Relaxed structures: In2Ga5As2Sb5

In In2Ga5As2Sb5, every As atom was replaced by N or P. Each began in the structure of In2Ga5As2Sb5, and the atoms and the lattice relaxed within its symmetry.

In2Ga5P2Sb5 (Cm), held on the lattice of In2Ga5As2Sb5, relaxed in PBEsol (VASP):
{"group": "Cm", "cell": {"a": 18.729, "b": 4.318, "c": 10.575, "beta": 111.68}, "sites": [["Ga", "2a", 0.0917, 0.5, 0.7367], ["Ga", "2a", 0.1467, 0, 0.4294], ["Ga", "2a", 0.2018, 0.5, 0.1142], ["Ga", "2a", 0.2862, 0, 0.8801], ["Ga", "2a", 0.4855, 0.5, 0.9953], ["In", "2a", 0.3636, 0.5, 0.5762], ["In", "2a", 0.4277, 0, 0.2651], ["P", "2a", 0.2213, 0.5, 0.9023], ["P", "2a", 0.4225, 0, 0.0183], ["Sb", "2a", 0.0155, 0, 0.7661], ["Sb", "2a", 0.0768, 0.5, 0.4722], ["Sb", "2a", 0.1331, 0, 0.1679], ["Sb", "2a", 0.2841, 0, 0.6258], ["Sb", "2a", 0.3436, 0.5, 0.3002]]}
